Relaxed structures: AuCdSn2

The Cd and Au atoms of AuCdSn2 were arranged in different patterns on the sites that they share. All patterns used one cell of 16 atoms with 8 of these sites, and the atoms and the lattice relaxed.

AuCdSn2 (P-6m2), P-6m2 order with 50% unlike pairs, relaxed in PBE (VASP):
{"group": "P-6m2", "cell": {"a": 4.542, "c": 11.602}, "sites": [["Au", "2g", 0, 0, 0.377], ["Cd", "2g", 0, 0, 0.1295], ["Sn", "1e", "2/3", "1/3", 0], ["Sn", "1f", "2/3", "1/3", 0.5], ["Sn", "2h", "1/3", "2/3", 0.2762]]}

AuCdSn2 (P-6m2), P-6m2 order with 75% unlike pairs, relaxed in PBE (VASP):
{"group": "P-6m2", "cell": {"a": 4.537, "c": 23.298}, "sites": [["Au", "2g", 0, 0, 0.0614], ["Au", "2g", 0, 0, 0.3091], ["Cd", "2g", 0, 0, 0.1846], ["Cd", "2g", 0, 0, 0.435], ["Sn", "1c", "1/3", "2/3", 0], ["Sn", "1d", "1/3", "2/3", 0.5], ["Sn", "2h", "1/3", "2/3", 0.2577], ["Sn", "2i", "2/3", "1/3", 0.1109], ["Sn", "2i", "2/3", "1/3", 0.3608]]}

AuCdSn2 (P-6m2), P-6m2 order with 25% unlike pairs, relaxed in PBE (VASP):
{"group": "P-6m2", "cell": {"a": 4.509, "c": 23.476}, "sites": [["Au", "2g", 0, 0, 0.3196], ["Au", "2g", 0, 0, 0.4402], ["Cd", "2g", 0, 0, 0.0662], ["Cd", "2g", 0, 0, 0.1966], ["Sn", "1c", "1/3", "2/3", 0], ["Sn", "1d", "1/3", "2/3", 0.5], ["Sn", "2h", "1/3", "2/3", 0.2702], ["Sn", "2i", "2/3", "1/3", 0.1295], ["Sn", "2i", "2/3", "1/3", 0.3812]]}
